Relaxed structures from a DFT study of Sc on Hf's site in HfO2 (Pca21)

They can include metastable forms and reference structures, such as a clean host or a free molecule. Learned potentials proposed many of the starting structures, and made any amorphous part.

A periodic cell (Hf31O64Sc, net moment 1 μB), relaxed in HSE06:
96
Lattice="10.4923 0 0 5.2462 -10.0601 0 5.2462 0 -10.1175" pbc="T T T"
Hf 15.91 -8.894 -10.109
Hf 13.282 -6.214 -10.105
Hf 18.474 -6.14 -10.072
Hf 10.661 -3.845 -10.11
Hf 15.888 -3.844 -10.101
Hf 13.298 -1.157 -10.116
Sc 10.727 -9.008 -10.048
O 14.53 -9.869 -8.861
O 11.9 -5.22 -8.854
O 9.28 -4.844 -8.86
O 11.896 -0.189 -8.861
O 19.751 -9.89 -8.843
O 17.137 -5.203 -8.835
O 14.524 -4.846 -8.844
O 6.668 -0.222 -8.83
O 11.207 -7.889 -8.263
O 16.456 -7.882 -8.319
O 8.574 -7.18 -8.306
O 13.826 -7.204 -8.304
O 5.943 -2.865 -8.289
O 11.198 -2.862 -8.306
O 8.585 -2.17 -8.302
O 13.824 -2.182 -8.312
Hf 12.929 -8.882 -7.586
Hf 18.209 -8.887 -7.602
Hf 10.328 -6.217 -7.576
Hf 15.563 -6.208 -7.576
Hf 12.944 -3.854 -7.581
Hf 7.702 -3.837 -7.568
Hf 5.072 -1.161 -7.586
Hf 10.325 -1.17 -7.587
O 9.088 -9.859 -6.316
O 14.339 -9.865 -6.331
O 6.458 -5.211 -6.32
O 11.709 -5.221 -6.313
O 9.084 -4.836 -6.319
O 14.327 -4.839 -6.323
O 6.462 -0.184 -6.312
O 11.72 -0.188 -6.334
O 7.168 -7.884 -5.795
O 9.791 -7.189 -5.762
O 15.032 -7.185 -5.766
O 7.167 -2.851 -5.773
O 12.41 -2.861 -5.77
O 4.537 -2.157 -5.773
O 9.791 -2.163 -5.776
O 12.422 -7.899 -5.748
Hf 15.918 -8.884 -5.074
Hf 8.042 -6.205 -5.055
Hf 13.275 -6.198 -5.053
Hf 5.417 -3.835 -5.069
Hf 8.047 -1.162 -5.058
Hf 13.284 -1.168 -5.054
Hf 10.661 -8.885 -5.045
Hf 10.662 -3.848 -5.049
O 9.274 -9.873 -3.792
O 14.522 -9.856 -3.807
O 6.652 -5.206 -3.797
O 11.901 -5.216 -3.779
O 9.276 -4.835 -3.79
O 14.52 -4.821 -3.808
O 6.652 -0.194 -3.794
O 11.892 -0.173 -3.804
O 5.96 -7.87 -3.281
O 8.577 -2.166 -3.252
O 11.202 -7.888 -3.232
O 8.573 -7.198 -3.246
O 13.836 -7.185 -3.218
O 5.944 -2.857 -3.245
O 11.196 -2.857 -3.234
O 3.321 -2.163 -3.238
Hf 5.1 -6.163 -2.61
Hf 7.681 -8.883 -2.511
Hf 12.956 -8.898 -2.539
Hf 10.309 -6.205 -2.525
Hf 7.699 -3.84 -2.523
Hf 12.934 -3.845 -2.51
Hf 5.073 -1.162 -2.525
Hf 10.327 -1.149 -2.52
O 9.094 -9.853 -1.26
O 14.325 -9.886 -1.289
O 6.42 -5.234 -1.258
O 3.833 -4.881 -1.267
O 9.059 -4.847 -1.26
O 1.266 -0.239 -1.278
O 6.462 -0.167 -1.265
O 11.683 -5.216 -1.25
O 4.535 -7.27 -0.756
O 7.119 -7.86 -0.737
O 12.492 -7.87 -0.713
O 9.798 -7.205 -0.712
O 1.932 -2.889 -0.686
O 7.163 -2.859 -0.719
O 4.539 -2.168 -0.726
O 9.791 -2.168 -0.72
Hf 2.792 -1.167 -0.004

A periodic cell (Hf31O64Sc, charge +1), relaxed in DD-RSH-CAM:
96
Lattice="10.4923 0 0 5.2462 -10.0601 0 5.2462 0 -10.1175" pbc="T T T"
Hf 15.894 -8.878 -10.105
Hf 13.316 -6.086 -10.069
Hf 10.651 -3.857 -10.092
Hf 15.886 -3.802 -10.086
Hf 8.038 -1.173 -10.112
Hf 13.264 -1.165 -10.091
Hf 18.374 -6.13 -10.014
Sc 10.643 -9.13 -9.947
O 14.532 -9.876 -8.86
O 11.885 -0.164 -8.852
O 19.73 -9.953 -8.789
O 11.881 -5.212 -8.839
O 17.11 -5.176 -8.804
O 9.251 -4.848 -8.844
O 14.511 -4.845 -8.838
O 6.672 -0.237 -8.815
O 16.477 -7.829 -8.369
O 8.639 -7.259 -8.437
O 13.821 -7.214 -8.346
O 5.944 -2.857 -8.28
O 11.192 -2.851 -8.324
O 8.584 -2.177 -8.314
O 13.814 -2.213 -8.302
O 11.214 -7.92 -8.238
Hf 12.922 -8.875 -7.562
Hf 18.2 -8.897 -7.592
Hf 10.32 -6.236 -7.577
Hf 10.307 -1.177 -7.575
Hf 15.543 -6.212 -7.545
Hf 7.705 -3.822 -7.538
Hf 12.913 -3.849 -7.543
Hf 5.061 -1.196 -7.534
O 9.063 -9.882 -6.294
O 14.322 -9.887 -6.322
O 6.432 -5.202 -6.308
O 11.676 -5.224 -6.294
O 9.056 -4.869 -6.308
O 14.297 -4.859 -6.307
O 6.446 -0.181 -6.297
O 11.699 -0.186 -6.334
O 7.142 -7.862 -5.864
O 9.758 -7.226 -5.802
O 15.003 -7.213 -5.793
O 12.378 -2.858 -5.774
O 7.147 -2.834 -5.772
O 4.508 -2.185 -5.769
O 9.766 -2.194 -5.787
O 12.411 -7.89 -5.742
Hf 15.904 -8.889 -5.082
Hf 8.033 -6.228 -5.052
Hf 5.41 -3.84 -5.055
Hf 13.272 -1.193 -5.051
Hf 10.661 -8.883 -5.041
Hf 13.272 -6.208 -5.015
Hf 10.647 -3.857 -5.022
Hf 8.041 -1.159 -5.035
O 9.263 -9.882 -3.782
O 14.538 -9.863 -3.791
O 6.665 -5.189 -3.802
O 11.913 -5.213 -3.754
O 9.276 -4.858 -3.776
O 14.532 -4.818 -3.786
O 6.652 -0.179 -3.779
O 11.893 -0.188 -3.814
O 6.039 -7.849 -3.386
O 11.215 -7.863 -3.25
O 8.586 -7.23 -3.268
O 5.961 -2.836 -3.264
O 13.906 -7.213 -3.212
O 11.213 -2.858 -3.218
O 3.321 -2.183 -3.243
O 8.597 -2.158 -3.249
Hf 7.691 -8.943 -2.593
Hf 5.18 -6.163 -2.634
Hf 12.956 -8.883 -2.522
Hf 10.298 -6.21 -2.517
Hf 12.944 -3.867 -2.489
Hf 7.7 -3.813 -2.517
Hf 5.072 -1.176 -2.516
Hf 10.322 -1.15 -2.5
O 9.052 -9.851 -1.253
O 14.295 -9.884 -1.251
O 6.474 -5.131 -1.286
O 1.264 -0.193 -1.273
O 6.425 -0.15 -1.254
O 11.642 -5.205 -1.222
O 3.836 -5.089 -1.241
O 9.081 -4.799 -1.243
O 5.464 -7.386 -0.862
O 6.868 -7.692 -0.806
O 4.504 -2.222 -0.762
O 12.467 -7.84 -0.738
O 9.664 -7.236 -0.746
O 1.933 -2.899 -0.683
O 7.146 -2.824 -0.725
O 9.793 -2.137 -0.702

A periodic cell (Hf31O64Sc, charge -1), relaxed in DD-RSH-CAM:
96
Lattice="10.4923 0 0 5.2462 -10.0601 0 5.2462 0 -10.1175" pbc="T T T"
Sc 10.668 -8.868 -10.076
Hf 15.9 -8.888 -10.108
Hf 13.271 -6.218 -10.106
Hf 18.554 -6.22 -10.108
Hf 15.909 -3.865 -10.1
Hf 10.655 -3.846 -10.105
Hf 8.009 -1.154 -10.111
Hf 13.296 -1.161 -10.105
O 14.521 -9.881 -8.855
O 11.894 -0.186 -8.856
O 19.752 -9.887 -8.848
O 11.913 -5.201 -8.849
O 17.159 -5.213 -8.845
O 9.29 -4.854 -8.846
O 14.537 -4.856 -8.844
O 6.661 -0.196 -8.828
O 11.224 -7.871 -8.262
O 16.456 -7.889 -8.312
O 8.583 -7.203 -8.302
O 13.839 -7.213 -8.318
O 5.958 -2.856 -8.309
O 11.209 -2.853 -8.308
O 8.585 -2.185 -8.314
O 13.835 -2.189 -8.313
Hf 12.925 -8.885 -7.583
Hf 18.206 -8.899 -7.595
Hf 10.332 -6.215 -7.574
Hf 15.575 -6.208 -7.579
Hf 7.702 -3.856 -7.577
Hf 12.952 -3.858 -7.574
Hf 5.081 -1.151 -7.597
Hf 10.315 -1.172 -7.585
O 9.08 -9.878 -6.315
O 14.324 -9.886 -6.326
O 6.45 -5.208 -6.316
O 11.699 -5.208 -6.315
O 9.072 -4.852 -6.313
O 14.323 -4.855 -6.316
O 6.45 -0.178 -6.307
O 11.707 -0.183 -6.332
O 7.163 -7.883 -5.792
O 12.413 -7.891 -5.758
O 9.786 -7.203 -5.77
O 15.029 -7.209 -5.788
O 7.158 -2.852 -5.782
O 12.405 -2.854 -5.777
O 4.535 -2.177 -5.785
O 9.783 -2.18 -5.788
Hf 15.915 -8.892 -5.059
Hf 10.664 -8.885 -5.038
Hf 8.039 -6.209 -5.039
Hf 13.29 -6.207 -5.041
Hf 5.415 -3.855 -5.043
Hf 10.662 -3.855 -5.039
Hf 8.044 -1.172 -5.045
Hf 13.291 -1.172 -5.046
O 9.292 -9.889 -3.788
O 14.542 -9.881 -3.8
O 6.676 -5.198 -3.788
O 11.915 -5.207 -3.787
O 9.295 -4.855 -3.785
O 14.541 -4.86 -3.783
O 6.673 -0.178 -3.783
O 11.91 -0.172 -3.804
O 5.961 -7.874 -3.278
O 8.587 -7.213 -3.255
O 13.827 -7.21 -3.255
O 5.96 -2.846 -3.255
O 3.337 -2.18 -3.253
O 8.589 -2.186 -3.266
O 11.204 -7.885 -3.245
O 11.207 -2.849 -3.249
Hf 7.679 -8.886 -2.496
Hf 12.958 -8.893 -2.509
Hf 5.075 -6.224 -2.488
Hf 10.324 -6.209 -2.514
Hf 7.703 -3.851 -2.512
Hf 12.946 -3.855 -2.51
Hf 5.078 -1.169 -2.511
Hf 10.333 -1.154 -2.497
O 9.08 -9.872 -1.259
O 14.293 -9.925 -1.289
O 6.445 -5.192 -1.258
O 11.7 -5.214 -1.26
O 9.068 -4.859 -1.258
O 3.827 -4.834 -1.255
O 1.232 -0.201 -1.268
O 6.44 -0.173 -1.259
O 7.158 -7.86 -0.752
O 12.399 -7.891 -0.718
O 4.516 -7.199 -0.736
O 9.786 -7.201 -0.72
O 1.91 -2.862 -0.714
O 7.15 -2.842 -0.727
O 4.525 -2.168 -0.724
O 9.779 -2.196 -0.724

A periodic cell (Hf31O64Sc, net moment 1 μB), relaxed in DD-RSH-CAM:
96
Lattice="10.4923 0 0 5.2462 -10.0601 0 5.2462 0 -10.1175" pbc="T T T"
Hf 15.911 -8.89 -10.103
Hf 13.272 -6.233 -10.098
Hf 18.459 -6.152 -10.068
Hf 10.659 -3.852 -10.103
Hf 15.879 -3.839 -10.087
Hf 8.041 -1.176 -10.115
Hf 13.301 -1.157 -10.108
Sc 10.746 -9.016 -10.035
O 14.542 -9.883 -8.859
O 9.285 -4.862 -8.862
O 11.908 -0.179 -8.856
O 19.77 -9.902 -8.84
O 11.913 -5.21 -8.849
O 17.144 -5.192 -8.828
O 14.532 -4.864 -8.843
O 6.68 -0.214 -8.823
O 11.221 -7.883 -8.279
O 16.467 -7.869 -8.329
O 8.58 -7.193 -8.314
O 13.84 -7.22 -8.311
O 5.953 -2.853 -8.299
O 11.206 -2.854 -8.319
O 8.596 -2.184 -8.314
O 13.835 -2.197 -8.328
Hf 12.931 -8.882 -7.572
Hf 18.213 -8.886 -7.596
Hf 10.327 -6.224 -7.573
Hf 15.563 -6.208 -7.565
Hf 12.945 -3.856 -7.577
Hf 7.703 -3.833 -7.559
Hf 5.072 -1.166 -7.576
Hf 10.328 -1.174 -7.579
O 9.076 -9.873 -6.31
O 14.33 -9.879 -6.328
O 6.449 -5.2 -6.313
O 11.697 -5.213 -6.309
O 14.314 -4.852 -6.319
O 9.074 -4.847 -6.317
O 6.45 -0.175 -6.307
O 11.708 -0.176 -6.329
O 7.156 -7.873 -5.805
O 12.412 -7.89 -5.756
O 9.782 -7.204 -5.774
O 15.023 -7.197 -5.772
O 7.156 -2.839 -5.784
O 12.399 -2.849 -5.783
O 4.522 -2.169 -5.786
O 9.78 -2.176 -5.786
Hf 15.917 -8.883 -5.059
Hf 5.415 -3.828 -5.067
Hf 10.659 -8.885 -5.037
Hf 8.046 -6.21 -5.05
Hf 13.27 -6.201 -5.043
Hf 10.662 -3.848 -5.038
Hf 8.046 -1.164 -5.05
Hf 13.279 -1.169 -5.042
O 9.284 -9.885 -3.786
O 14.53 -9.87 -3.803
O 6.661 -5.197 -3.794
O 11.912 -5.206 -3.773
O 9.285 -4.848 -3.786
O 14.534 -4.831 -3.811
O 6.663 -0.183 -3.787
O 11.902 -0.161 -3.797
O 5.968 -7.858 -3.286
O 8.584 -7.212 -3.256
O 5.955 -2.852 -3.259
O 8.586 -2.177 -3.262
O 11.212 -7.88 -3.243
O 13.853 -7.195 -3.227
O 11.206 -2.846 -3.244
O 3.331 -2.177 -3.248
Hf 5.103 -6.159 -2.608
Hf 7.68 -8.88 -2.49
Hf 12.961 -8.892 -2.527
Hf 10.313 -6.208 -2.515
Hf 7.704 -3.835 -2.514
Hf 12.936 -3.846 -2.501
Hf 5.076 -1.17 -2.521
Hf 10.33 -1.149 -2.511
O 9.093 -9.873 -1.258
O 14.327 -9.888 -1.281
O 6.405 -5.232 -1.255
O 3.815 -4.901 -1.268
O 9.042 -4.866 -1.256
O 1.261 -0.241 -1.266
O 6.457 -0.161 -1.264
O 11.666 -5.201 -1.238
O 7.128 -7.873 -0.735
O 12.485 -7.867 -0.725
O 4.533 -7.275 -0.744
O 9.795 -7.212 -0.722
O 1.92 -2.884 -0.693
O 7.152 -2.85 -0.731
O 4.529 -2.187 -0.74
O 9.778 -2.181 -0.735
